Tetragonal Cs2AuSbI6 from first principles

The starting structure is that of CsPbI3 (Pm-3m), with Pb replaced by equal parts of Au and Sb in one ordered arrangement.

How was it computed?
The DFT code relaxed the cell in PBEsol, with the DFT code's soft PAW datasets, plane waves to 420 eV, Gaussian smearing of 0.1 eV. A copy was also relaxed with the machine-learned potential PET-MAD-S 1.6 and r2SCAN.

Computing times, on virtual CPUs of a shared Intel Xeon (Granite Rapids) server
Method | k-points | One run
PBEsol | 6×6×3 | 3.2 min on 1 CPU
r2SCAN | 6×6×3 | 2.6 min on 1 CPU
PET-MAD-S 1.6 | n/a | under 1 s on 1 CPU
One run is the wall time to compute the 10-atom cell from scratch, at fixed geometry with those k-points, plus any analysis of its bands, orbitals and charges, which differs between methods.

A machine-learned potential finds that this structure, once disturbed, distorts and gains at least 48 meV per atom. The density of states is a broadened average over interpolated bands, and can be 20% or more from the value at the Fermi level itself. The formation energy's elemental references include the I2 molecule.

Where are the atoms?
The crystal is tetragonal (P4/mmm). Its primitive cell in POSCAR format:
Cs2AuSbI6
1.0
5.8905 0 0
0 5.8905 0
0 0 11.8334
Sb I Cs Au
1 6 2 1
Direct
0 0 0.5
0 0.5 0
0.5 0 0
0 0 0.2462
0 0.5 0.5
0.5 0 0.5
0 0 0.7538
0.5 0.5 0.2249
0.5 0.5 0.7751
0 0 0

What does the calculation predict?
Formation energy (eV/atom): PBEsol gives −0.925, PET-MAD-S 1.6 gives −1.013, r2SCAN gives −0.989
Volume per atom (Å³): PBEsol gives 41.06, PET-MAD-S 1.6 gives 43.25, r2SCAN gives 43.44
Bulk modulus (GPa): PET-MAD-S 1.6 gives 20
Density of states at E_F (states/eV per atom): PBEsol gives 0.21, r2SCAN gives 0.16

It has no band gap in PBEsol, and the states at the Fermi level are mainly I p and Sb p. With 7×7×4 k-points in place of 6×6×3, PBEsol gives a density of states at E_F of 0.34 states/eV per atom.

What is known of its stability?
At 0 K, PET-MAD-S 1.6 finds a vibration that is very soft or unstable.